Computed properties of Ca3RuS6 (R-3c)

Ca3RuS6 was built from Sr3RuO6 (R-3) by replacing O by S, then replacing Sr by Ca.

We optimised the atoms and lattice with plane-wave r2SCAN in VASP, keeping the symmetry. For comparison we relaxed it with PBEsol (VASP).

Computing times, on virtual CPUs of a shared Intel Xeon server
Method | k-points | One run
r2SCAN (VASP) | 4×4×4 | not given
r2SCAN (GPAW) | 4×4×4 | 8.4 min on 8 CPUs
PBEsol (VASP) | 4×4×4 | not given
r2SCAN-L (VASP) | 4×4×4 | not given
PBEsol+DMFT (w2dynamics) | 4×4×4 | not given
One run is the wall time to compute the 20-atom cell from scratch, at fixed geometry with those k-points, plus any analysis of its bands, orbitals and charges, which differs between methods. DMFT's k-points and times are for primitive cells, which can have fewer atoms, and one run covers its bands and all the iterations of its loop.

The cell's proportions changed by 50% as it relaxed. A machine-learned potential finds that this structure, once disturbed, distorts and gains at least 43 meV per atom. The formation energy's elemental references include the S8 molecule. The density of states is a broadened average over interpolated bands, and can be 20% or more from the value at the Fermi level itself.

Property | Method and value
Formation energy (eV/atom) | r2SCAN gives −1.296, PBEsol gives −1.180
Volume per atom (Å³) | r2SCAN gives 22.09, PBEsol gives 21.32
Density of states within 0.4 eV of E_F (states/eV per atom) | r2SCAN gives 0.63, PBEsol gives 0.62

It has no band gap in r2SCAN, and the states at the Fermi level are mainly S p and Ru d. The hybrid HSE06 in the program VASP has no result, as it failed a test of convergence. The machine-learned potential MACE-MPA-0 has no result, as it relaxes the parent to another structure. Dynamical mean-field theory (PBEsol+DMFT in w2dynamics; U = 4.7 eV and J = 0.62 eV on Ru d; a static U of 3 eV on S p) describes the paramagnet at 600 K. Such results depend on U and J, and some true Mott insulators stay metals. The paramagnet is a Fermi liquid. It has a mass enhancement of 1.1 and no large unscreened d moment.

data_Ca3RuS6
_symmetry_space_group_name_H-M 'R-3c'
_symmetry_Int_Tables_number 167
_cell_length_a 10.255
_cell_length_b 10.255
_cell_length_c 14.552
_cell_angle_alpha 90
_cell_angle_beta 90
_cell_angle_gamma 120
loop_
_atom_site_label
_atom_site_fract_x
_atom_site_fract_y
_atom_site_fract_z
S1 0.1931 0.1789 0.0985
Ca1 0 0.6414 0.25
Ru1 0 0 0